Crystal record: Pd2AgZn6 (P-62m)

Pd2AgZn6 was derived from Pd2AuZn6 (P-62m) by replacing Au by Ag.

Method
r2SCAN: meta-GGA DFT, gave the structure
PBEsol: plane-wave DFT, relaxed for itself
MACE-MPA-0: machine-learned potential, relaxed for itself

Computing times, on virtual CPUs of a shared AMD EPYC server
Method | k-points | One run
r2SCAN | 5×5×11 | 59 s on 1 CPU
PBEsol | 5×5×11 | 30 s on 1 CPU
r2SCAN+SOC | 5×5×11 | 2.1 min on 1 CPU
HSE06 | 5×5×10 | 64 s on 6 CPUs
HSEsol+SOC | 5×5×10 | 3.6 min on 16 CPUs
MACE-MPA-0 | n/a | under 1 s on 1 CPU
One run is the wall time to compute the 9-atom cell from scratch, at fixed geometry with those k-points, plus any analysis of its bands, orbitals and charges, which differs between methods.

The resistivity is only the part that phonons cause in a perfect, ordered crystal, by the Boltzmann equation with harmonic phonons and no thermal expansion. In tests, half of 74 compounds measured 1.1 to 2 times r2SCAN's value, or 1.2 to 2.1 times PBEsol's, in part from their defects. A quarter measured more, carbides often several times as much, and a few about a third less than was computed. The mean over directions is the inverse of the mean conductivity, and is near a polycrystal's value.

Structure
The crystal is hexagonal (P-62m). Its primitive cell in fractional coordinates:
a, b, c = 7.419, 7.419, 2.756 Å; α, β, γ = 90°, 90°, 120°
Zn 0.3091 0 0
Zn 0.6909 0.6909 0
Zn 0 0.3091 0
Zn 0.6287 0 0.5
Zn 0.3713 0.3713 0.5
Zn 0 0.6287 0.5
Pd 0.3333 0.6667 0
Pd 0.6667 0.3333 0
Ag 0 0 0.5

Stability
At 0 K, r2SCAN finds no imaginary vibration in a supercell of 180 atoms.

Properties
Property | Method and value
Formation energy (eV/atom) | r2SCAN gives −0.235, PBEsol gives −0.240, MACE-MPA-0 gives −0.239
Volume per atom (Å³) | r2SCAN gives 14.60, PBEsol gives 14.36, MACE-MPA-0 gives 15.29
Resistivity from phonons at 300 K (mean over directions), in μΩ cm | r2SCAN gives 10.5, PBEsol gives 9.6
Bulk modulus (GPa) | PBEsol gives 124, MACE-MPA-0 gives 95

It has no band gap in r2SCAN. It has none in HSE06 or HSEsol+SOC either.